W2CoAl5 (P4/mmm)

This crystal was built from W2AgAl5 (P4/mmm; itself made from W2CuAl5 by substitution) by replacing Ag by Co.

VASP relaxed the cell in PBEsol, with PBE PAW potentials (Al, Co, W_sv), a 500 eV cutoff, Gaussian smearing of 0.1 eV. A copy was also relaxed with the machine-learned potential MACE-MPA-0.

Computing times, on virtual CPUs of a shared server
Method | k-points | One run
PBEsol (VASP) | 10×10×5 | 3.3 min on 2 CPUs
MACE-MPA-0 | n/a | under 1 s on 1 CPU
One run is the wall time to compute the 8-atom cell from scratch, at fixed geometry with those k-points, plus any analysis of its bands, orbitals and charges, which differs between methods.

The density of states is a broadened average over interpolated bands, and can be 20% or more from the value at the Fermi level itself. Bulk W2CoAl5 was computed with parallel spins. At its relaxed geometry under PBEsol, the lower of two antiparallel starts ends within 15 meV per magnetic atom, so the true order is left open.

Property | PBEsol | MACE-MPA-0
Formation energy (eV/atom) | −0.098 | −0.096
Spin moment per atom (μB) | 0.20 | n/a
Volume per atom (Å³) | 14.27 | 14.22
Density of states at E_F (states/eV per atom) | 0.43 | n/a

It has no band gap in PBEsol, and the states at the Fermi level are mainly Co d and W d. The force field EAM disagrees on the volume per atom, giving 16.06 Å³.

At 0 K, MACE-MPA-0 finds it unstable, with imaginary vibration at the zone centre (down to 66i cm⁻¹).

data_W2CoAl5
_symmetry_space_group_name_H-M 'P4/mmm'
_symmetry_Int_Tables_number 123
_cell_length_a 3.736
_cell_length_b 3.736
_cell_length_c 8.178
_cell_angle_alpha 90
_cell_angle_beta 90
_cell_angle_gamma 90
loop_
_atom_site_label
_atom_site_fract_x
_atom_site_fract_y
_atom_site_fract_z
Al1 0 0.5 0.2619
Al2 0.5 0.5 0
Co1 0 0 0.5
W1 0 0 0
W2 0.5 0.5 0.5